Relaxed structures: CoCu

Films of CoCu with (10-11) faces were cut to different thicknesses. Each has the bulk's composition, and bare surfaces. Indices refer to the conventional cell of the ordered crystal (R-3m). On the cubic axes of the simpler crystal in which Co and Cu aren't told apart, (10-11) is of the type {533}. The in-plane lattice was held at the bulk's, and all atoms relaxed.

CoCu (R-3m), spin-polarized, relaxed in PBEsol:
{"group": "R-3m", "cell": {"a": 2.475, "c": 24.535}, "sites": [["Co", "6c", 0, 0, 0.1277], ["Cu", "6c", 0, 0, 0.3759]]}

The (10-11) surface of CoCu (R-3m), 4.3 Å film, spin-polarized, relaxed in PBEsol:
8
Lattice="2.4752 0 0 -1.2376 8.2095 0 0 0 16.7408" pbc="T T F"
Cu 1.238 6.944 6.626
Co 0 4.909 7.186
Co 1.238 2.938 7.576
Cu 0 0.767 7.953
Cu 0 6.882 8.788
Co 1.238 4.712 9.165
Co 0 2.741 9.555
Cu 1.238 0.706 10.114

The (10-11) surface of CoCu (R-3m), 4.3 Å film, spin-polarized, relaxed in r2SCAN:
8
Lattice="2.4905 0 0 -1.2452 8.282 0 0 0 16.7408" pbc="T T F"
Cu 1.245 6.958 6.64
Co 0 4.913 7.228
Co 1.245 2.899 7.528
Cu 0 0.738 7.937
Cu 0 6.979 8.804
Co 1.245 4.819 9.213
Co 0 2.805 9.512
Cu 1.245 0.759 10.101

The (10-11) surface of CoCu (R-3m), 6.4 Å film, spin-polarized, relaxed in PBEsol:
12
Lattice="2.4752 0 0 -1.2376 8.2095 0 0 0 18.8762" pbc="T T F"
Cu 1.238 6.956 6.573
Co 0 4.899 7.149
Co 1.238 2.942 7.622
Cu 0 0.795 7.974
Cu 0 6.88 8.686
Co 1.238 4.722 9.202
Co 0 2.741 9.674
Cu 1.238 0.583 10.19
Cu 1.238 6.668 10.902
Co 0 4.521 11.254
Co 1.238 2.564 11.728
Cu 0 0.507 12.303

The (10-11) surface of CoCu (R-3m), 6.4 Å film, spin-polarized, relaxed in r2SCAN:
12
Lattice="2.4905 0 0 -1.2452 8.282 0 0 0 18.8762" pbc="T T F"
Cu 1.245 7.001 6.573
Co 0 4.902 7.119
Co 1.245 2.928 7.62
Cu 0 0.775 7.975
Cu 0 6.941 8.683
Co 1.245 4.768 9.194
Co 0 2.761 9.682
Cu 1.245 0.588 10.193
Cu 1.245 6.754 10.901
Co 0 4.601 11.256
Co 1.245 2.627 11.757
Cu 0 0.528 12.303

The (10-11) surface of CoCu (R-3m), 8.5 Å film, spin-polarized, relaxed in PBEsol:
16
Lattice="2.4752 0 0 -1.2376 8.2095 0 0 0 21.0117" pbc="T T F"
Cu 1.238 6.95 6.548
Co 0 4.893 7.158
Co 1.238 2.94 7.645
Cu 0 0.801 7.965
Cu 0 6.901 8.655
Co 1.238 4.732 9.197
Co 0 2.751 9.688
Cu 1.238 0.609 10.192
Cu 1.238 6.667 10.82
Co 0 4.526 11.323
Co 1.238 2.545 11.815
Cu 0 0.376 12.356
Cu 0 6.476 13.047
Co 1.238 4.337 13.367
Co 0 2.383 13.854
Cu 1.238 0.326 14.463
